Tetragonal CoAu2Pd from first principles

CoAu2Pd was derived from CoPt2Pd (P4/mmm) by replacing Pt by Au.

VASP relaxed the cell in PBEsol, with PBE PAW potentials (Co, Pd, Au), a 450 eV cutoff, Gaussian smearing of 0.1 eV. That geometry also served for TASK (VASP). A copy was also relaxed with the machine-learned potential MACE-MPA-0.

Computing times, on virtual CPUs of a shared Intel Xeon server
Method | k-points | One run
PBEsol (VASP) | 15×15×5 | not given
TASK (VASP) | 15×15×5 | not given
r2SCAN (GPAW) | 15×15×5 | 8.9 min on 8 CPUs
MACE-MPA-0 | n/a | under 1 s on 1 CPU
PBEsol+DMFT (w2dynamics) | 22×22×8 | not given
One run is the wall time to compute the 4-atom cell from scratch, at fixed geometry with those k-points, plus any analysis of its bands, orbitals and charges, which differs between methods. DMFT's k-points and times are for primitive cells, which can have fewer atoms, and one run covers its bands and all the iterations of its loop.

The anisotropy is the energy with the spins across an axis, as a mean over such directions, less that with them along it. Here that axis is the crystal's main axis of symmetry. It is the spin-orbit part alone, with no dipolar or shape energy, for a perfectly ordered crystal at 0 K, from the magnetic force theorem on a finer k-mesh than the one listed (in the first method, 23×23×9). In tests on 17 metals, PBEsol gave the measured sign for 16, but came within a factor of two for only 10. TASK is a meta-GGA for band gaps, whose exchange depends strongly on the kinetic energy density, with LDA correlation. Bulk CoAu2Pd was computed with parallel spins. At its relaxed geometry under PBEsol, the lower of two antiparallel starts ends within 15 meV per magnetic atom, so the true order is left open.

The crystal is tetragonal (P4/mmm). Its primitive cell in extended XYZ format, in Å:
4
Lattice="2.7966 0 0 0 2.7966 0 0 0 7.5544" pbc="T T T"
Co 0 0 0
Pd 0 0 3.777
Au 1.398 1.398 1.773
Au 1.398 1.398 5.781

Property | Method and value
Formation energy (eV/atom) | PBEsol gives 0.082, MACE-MPA-0 gives 0.097
Spin moment per atom (μB) | PBEsol gives 0.49, TASK gives 0.54
Volume per atom (Å³) | PBEsol gives 14.77, MACE-MPA-0 gives 15.68
Magnetocrystalline anisotropy (positive for an easy axis), in meV/atom | PBEsol gives −0.083

It has no band gap in PBEsol, and the states at the Fermi level are mainly Co d. Dynamical mean-field theory (PBEsol+DMFT in w2dynamics; U = 7.3 eV and J = 0.88 eV on Co d; U = 5.1 eV and J = 0.7 eV on Pd d) describes the paramagnet at 600 K. Such results depend on U and J. The paramagnet is a bad metal, in which d electrons of Co scatter too strongly to form quasiparticles, so it has no mass enhancement. It has unscreened d moments of up to 1.8 μB.

At 0 K, PBEsol finds no imaginary vibration at the zone centre, though MACE-MPA-0 finds it unstable, with imaginary vibration in a supercell of 64 atoms (down to 72i cm⁻¹). In PBEsol it is unstable against its elements.